Relaxed structures: Pt2BiSb

One point defect at a time was put into Pt2BiSb: Sb vacancy; Pt vacancy; Bi vacancy. The perfect cell has 32 atoms. Its lattice was held, and the atoms relaxed.

Pt2BiSb (P-6m2), relaxed in r2SCAN:
{"group": "P-6m2", "cell": {"a": 4.283, "c": 5.54}, "sites": [["Bi", "1a", 0, 0, 0], ["Pt", "2i", "2/3", "1/3", 0.2552], ["Sb", "1d", "1/3", "2/3", 0.5]]}

Pt2BiSb (P-6m2), relaxed in PBEsol:
{"group": "P-6m2", "cell": {"a": 4.267, "c": 5.488}, "sites": [["Bi", "1a", 0, 0, 0], ["Pt", "2i", "2/3", "1/3", 0.2549], ["Sb", "1d", "1/3", "2/3", 0.5]]}

A neutral Sb vacancy in Pt2BiSb (P-6m2), 32-atom cell, relaxed in r2SCAN:
{"group": "P-6m2", "cell": {"a": 8.565, "c": 11.08}, "sites": [["Bi", "2h", "1/3", "2/3", 0.2645], ["Bi", "6n", 0.3257, 0.1628, 0.2396], ["Pt", "2i", "2/3", "1/3", 0.1216], ["Pt", "2i", "2/3", "1/3", 0.3727], ["Pt", "6n", 0.1626, 0.3252, 0.3782], ["Pt", "6n", 0.1765, 0.3529, 0.1223], ["Sb", "1b", 0, 0, 0.5], ["Sb", "3j", 0.0024, 0.5012, 0], ["Sb", "3k", 0.5046, 0.0093, 0.5]]}

A neutral Sb vacancy in Pt2BiSb (P-6m2), 32-atom cell, relaxed in PBEsol:
{"group": "P-6m2", "cell": {"a": 8.534, "c": 10.977}, "sites": [["Bi", "2h", "1/3", "2/3", 0.2637], ["Bi", "6n", 0.326, 0.163, 0.24], ["Pt", "2i", "2/3", "1/3", 0.1219], ["Pt", "2i", "2/3", "1/3", 0.3731], ["Pt", "6n", 0.1629, 0.3258, 0.3781], ["Pt", "6n", 0.1761, 0.3523, 0.1223], ["Sb", "1b", 0, 0, 0.5], ["Sb", "3j", 0.0013, 0.5007, 0], ["Sb", "3k", 0.5041, 0.0082, 0.5]]}

A neutral Pt vacancy in Pt2BiSb (P-6m2), 32-atom cell, relaxed in r2SCAN:
{"group": "P3m1", "cell": {"a": 8.565, "c": 11.08}, "sites": [["Bi", "1a", 0, 0, 0.5068], ["Bi", "1a", 0, 0, 0.9946], ["Bi", "3d", 0.0072, 0.5036, 0.0041], ["Bi", "3d", 0.0084, 0.5042, 0.4959], ["Pt", "1b", "1/3", "2/3", 0.3431], ["Pt", "1b", "1/3", "2/3", 0.6274], ["Pt", "1b", "1/3", "2/3", 0.8792], ["Pt", "3d", 0.3236, 0.1618, 0.3739], ["Pt", "3d", 0.3315, 0.1657, 0.1272], ["Pt", "3d", 0.3374, 0.1687, 0.6283], ["Pt", "3d", 0.348, 0.174, 0.8736], ["Sb", "1c", "2/3", "1/3", 0.2519], ["Sb", "1c", "2/3", "1/3", 0.7495], ["Sb", "3d", 0.1639, 0.3278, 0.2524], ["Sb", "3d", 0.1686, 0.3372, 0.7512]]}

A neutral Pt vacancy in Pt2BiSb (P-6m2), 32-atom cell, relaxed in PBEsol:
{"group": "P3m1", "cell": {"a": 8.534, "c": 10.977}, "sites": [["Bi", "1c", "2/3", "1/3", 0.5056], ["Bi", "1c", "2/3", "1/3", 0.9949], ["Bi", "3d", 0.1619, 0.3238, 0.0048], ["Bi", "3d", 0.1635, 0.3269, 0.4961], ["Pt", "1a", 0, 0, 0.3476], ["Pt", "1a", 0, 0, 0.6254], ["Pt", "1a", 0, 0, 0.8761], ["Pt", "3d", 0.0036, 0.5018, 0.6282], ["Pt", "3d", 0.013, 0.5065, 0.8739], ["Pt", "3d", 0.5008, 0.0017, 0.1271], ["Pt", "3d", 0.5039, 0.0078, 0.3738], ["Sb", "1b", "1/3", "2/3", 0.2511], ["Sb", "1b", "1/3", "2/3", 0.7505], ["Sb", "3d", 0.3309, 0.1655, 0.7511], ["Sb", "3d", 0.3373, 0.1686, 0.2521]]}

A neutral Bi vacancy in Pt2BiSb (P-6m2), 32-atom cell, relaxed in r2SCAN:
{"group": "P-6m2", "cell": {"a": 8.565, "c": 11.08}, "sites": [["Bi", "1b", 0, 0, 0.5], ["Bi", "3j", 0, 0.5, 0], ["Bi", "3k", 0.0036, 0.5018, 0.5], ["Pt", "2h", "1/3", "2/3", 0.1273], ["Pt", "2h", "1/3", "2/3", 0.3695], ["Pt", "6n", 0.3321, 0.166, 0.3722], ["Pt", "6n", 0.3361, 0.168, 0.1255], ["Sb", "2i", "2/3", "1/3", 0.2513], ["Sb", "6n", 0.1624, 0.3249, 0.2405]]}

A neutral Bi vacancy in Pt2BiSb (P-6m2), 32-atom cell, relaxed in PBEsol:
{"group": "P-6m2", "cell": {"a": 8.534, "c": 10.977}, "sites": [["Bi", "1b", 0, 0, 0.5], ["Bi", "3j", 0.0004, 0.5002, 0], ["Bi", "3k", 0.003, 0.5015, 0.5], ["Pt", "2h", "1/3", "2/3", 0.1274], ["Pt", "2h", "1/3", "2/3", 0.3701], ["Pt", "6n", 0.3325, 0.1663, 0.3723], ["Pt", "6n", 0.3349, 0.1675, 0.1252], ["Sb", "2i", "2/3", "1/3", 0.25], ["Sb", "6n", 0.1627, 0.3255, 0.2413]]}
